Relaxed structures: NbMo3N4

Biaxial strain was applied to NbMo3N4 in the (010) plane. Positive strain is tensile. Indices refer to the conventional cell of the ordered crystal (C2/m). On the hexagonal axes of the simpler crystal in which Nb and Mo aren't told apart, (010) is of the type {11-20}. The atoms and the rest of the lattice relaxed, so that the only stress is the imposed one.

NbMo3N4 (C2/m), -1% biaxial strain in the (010) plane, relaxed in PBE:
{"group": "C2/m", "cell": {"a": 12.365, "b": 2.9, "c": 9.878, "beta": 113.55}, "sites": [["Mo", "2b", 0, 0.5, 0], ["Mo", "2d", 0, 0.5, 0.5], ["Mo", "4i", 0.0005, 0, 0.7509], ["Mo", "4i", 0.2498, 0.5, 0.1219], ["N", "4i", 0.1233, 0, 0.6451], ["N", "4i", 0.1239, 0.5, 0.3944], ["N", "4i", 0.1239, 0.5, 0.8941], ["N", "4i", 0.124, 0, 0.1419], ["Nb", "4i", 0.2498, 0, 0.3709]]}

NbMo3N4 (C2/m), -0.5% biaxial strain in the (010) plane, relaxed in PBE:
{"group": "C2/m", "cell": {"a": 12.428, "b": 2.888, "c": 9.928, "beta": 113.55}, "sites": [["Mo", "2b", 0, 0.5, 0], ["Mo", "2d", 0, 0.5, 0.5], ["Mo", "4i", 0.0005, 0, 0.7508], ["Mo", "4i", 0.2498, 0.5, 0.1213], ["N", "4i", 0.1232, 0, 0.6459], ["N", "4i", 0.1238, 0.5, 0.8946], ["N", "4i", 0.1239, 0.5, 0.395], ["N", "4i", 0.1242, 0, 0.1424], ["Nb", "4i", 0.2498, 0, 0.3709]]}

NbMo3N4 (C2/m), +0.5% biaxial strain in the (010) plane, relaxed in PBE:
{"group": "C2/m", "cell": {"a": 12.552, "b": 2.866, "c": 10.028, "beta": 113.55}, "sites": [["Mo", "2b", 0, 0.5, 0], ["Mo", "2d", 0, 0.5, 0.5], ["Mo", "4i", 0.0004, 0, 0.7507], ["Mo", "4i", 0.2498, 0.5, 0.1202], ["N", "4i", 0.1231, 0, 0.6473], ["N", "4i", 0.1236, 0.5, 0.8955], ["N", "4i", 0.124, 0.5, 0.3963], ["N", "4i", 0.1244, 0, 0.1434], ["Nb", "4i", 0.2498, 0, 0.3708]]}

NbMo3N4 (C2/m), +1% biaxial strain in the (010) plane, relaxed in PBE:
{"group": "C2/m", "cell": {"a": 12.615, "b": 2.856, "c": 10.078, "beta": 113.55}, "sites": [["Mo", "2b", 0, 0.5, 0], ["Mo", "2d", 0, 0.5, 0.5], ["Mo", "4i", 0.0004, 0, 0.7507], ["Mo", "4i", 0.2497, 0.5, 0.1198], ["N", "4i", 0.123, 0, 0.648], ["N", "4i", 0.1235, 0.5, 0.8959], ["N", "4i", 0.124, 0.5, 0.3968], ["N", "4i", 0.1245, 0, 0.1439], ["Nb", "4i", 0.2498, 0, 0.3707]]}

NbMo3N4 (C2/m), +1% biaxial strain in the (010) plane, other dimensions held, relaxed in PBE:
{"group": "C2/m", "cell": {"a": 12.615, "b": 2.876, "c": 10.078, "beta": 113.55}, "sites": [["Mo", "2b", 0, 0.5, 0], ["Mo", "2d", 0, 0.5, 0.5], ["Mo", "4i", 0.0005, 0, 0.7507], ["Mo", "4i", 0.2497, 0.5, 0.1199], ["N", "4i", 0.1231, 0, 0.6473], ["N", "4i", 0.1236, 0.5, 0.8955], ["N", "4i", 0.124, 0.5, 0.3963], ["N", "4i", 0.1244, 0, 0.1435], ["Nb", "4i", 0.2498, 0, 0.3706]]}
